Relaxed structures: InCdGaF6

Biaxial strain was applied to InCdGaF6 in the (0001) plane. Positive strain is tensile. The atoms and the rest of the lattice relaxed, so that the only stress is the imposed one.

InCdGaF6 (P312), +1.2% biaxial strain in the (0001) plane, relaxed in r2SCAN:
{"group": "P312", "cell": {"a": 5.674, "c": 5.518}, "sites": [["Cd", "1c", "1/3", "2/3", 0], ["F", "6l", 0.0229, 0.2892, 0.8062], ["Ga", "1a", 0, 0, 0], ["In", "1f", "2/3", "1/3", 0.5]]}

InCdGaF6 (P312), +1.2% biaxial strain in the (0001) plane, relaxed in PBEsol:
{"group": "P312", "cell": {"a": 5.674, "c": 5.493}, "sites": [["Cd", "1c", "1/3", "2/3", 0], ["F", "6l", 0.0226, 0.2907, 0.8043], ["Ga", "1a", 0, 0, 0], ["In", "1f", "2/3", "1/3", 0.5]]}

InCdGaF6 (P312), +2.4% biaxial strain in the (0001) plane, relaxed in r2SCAN:
{"group": "P312", "cell": {"a": 5.742, "c": 5.396}, "sites": [["Cd", "1c", "1/3", "2/3", 0], ["F", "6l", 0.0255, 0.289, 0.8034], ["Ga", "1a", 0, 0, 0], ["In", "1f", "2/3", "1/3", 0.5]]}

InCdGaF6 (P312), +2.4% biaxial strain in the (0001) plane, relaxed in PBEsol:
{"group": "P312", "cell": {"a": 5.741, "c": 5.384}, "sites": [["Cd", "1c", "1/3", "2/3", 0], ["F", "6l", 0.0249, 0.2905, 0.8022], ["Ga", "1a", 0, 0, 0], ["In", "1f", "2/3", "1/3", 0.5]]}

InCdGaF6 (P312), +3.6% biaxial strain in the (0001) plane, relaxed in r2SCAN:
{"group": "P312", "cell": {"a": 5.809, "c": 5.275}, "sites": [["Cd", "1c", "1/3", "2/3", 0], ["F", "6l", 0.0276, 0.2887, 0.8006], ["Ga", "1a", 0, 0, 0], ["In", "1f", "2/3", "1/3", 0.5]]}

InCdGaF6 (P312), +3.6% biaxial strain in the (0001) plane, relaxed in PBEsol:
{"group": "P312", "cell": {"a": 5.809, "c": 5.278}, "sites": [["Cd", "1c", "1/3", "2/3", 0], ["F", "6l", 0.0267, 0.2902, 0.8001], ["Ga", "1a", 0, 0, 0], ["In", "1f", "2/3", "1/3", 0.5]]}

InCdGaF6 (P312), +3.6% biaxial strain in the (0001) plane, other dimensions held, relaxed in r2SCAN:
{"group": "P312", "cell": {"a": 5.809, "c": 5.638}, "sites": [["Cd", "1c", "1/3", "2/3", 0], ["F", "6l", 0.0265, 0.2883, 0.8124], ["Ga", "1a", 0, 0, 0], ["In", "1f", "2/3", "1/3", 0.5]]}

InCdGaF6 (P312), +3.6% biaxial strain in the (0001) plane, other dimensions held, relaxed in PBEsol:
{"group": "P312", "cell": {"a": 5.809, "c": 5.601}, "sites": [["Cd", "1c", "1/3", "2/3", 0], ["F", "6l", 0.0262, 0.2899, 0.8104], ["Ga", "1a", 0, 0, 0], ["In", "1f", "2/3", "1/3", 0.5]]}
